Fe5PtNi4 (P4/mmm)

The starting structure is that of NiFe (P4/mmm), with 1/5 of the Ni replaced by Pt in one ordered arrangement.

The DFT code relaxed the cell in PBEsol, with the DFT code's soft PAW datasets, plane waves to 420 eV, Gaussian smearing of 0.1 eV. A copy was also relaxed with the machine-learned potential PET-OMat-S.

Computing times, on virtual CPUs of a shared Intel Xeon (Granite Rapids) server
Method | k-points | One run
PBEsol | 12×12×2 | 47 s on 8 CPUs
PET-OMat-S | n/a | under 1 s on 1 CPU
One run is the wall time to compute the 10-atom cell from scratch, at fixed geometry with those k-points, plus any analysis of its bands, orbitals and charges, which differs between methods.

The density of states is a broadened average over interpolated bands, and can be 20% or more from the value at the Fermi level itself. Bulk Fe5PtNi4 was computed with parallel spins. At its relaxed geometry under PBEsol, the lower of two antiparallel starts ends within 15 meV per magnetic atom, so the true order is left open.

The crystal is tetragonal (P4/mmm). Its primitive cell in extended XYZ format, in Å:
10
Lattice="2.5425 0 0 0 2.5425 0 0 0 17.613" pbc="T T T"
Fe 0 0 14.188
Fe 0 0 0
Fe 0 0 3.425
Fe 0 0 6.849
Fe 0 0 10.764
Ni 1.271 1.271 15.902
Ni 1.271 1.271 1.711
Ni 1.271 1.271 5.139
Ni 1.271 1.271 12.474
Pt 1.271 1.271 8.806

Property | PBEsol | PET-OMat-S
Formation energy (eV/atom) | −0.052 | −0.071
Spin moment per atom (μB) | 1.61 | n/a
Volume per atom (Å³) | 11.39 | 11.83
Bulk modulus (GPa) | 220 | 118
Density of states at E_F (states/eV per atom) | 0.65 | n/a
Shear modulus (GPa) | 108 | 91
Debye temperature from elasticity (K) | 476 | 436
Highest phonon at Γ (cm⁻¹) | 295 | 273

It has no band gap in PBEsol, and the states at the Fermi level are mainly Fe d and Ni d. The force field EAM has no result, as it relaxes the parent to another structure.

At 0 K, PBEsol finds no imaginary vibration at the zone centre.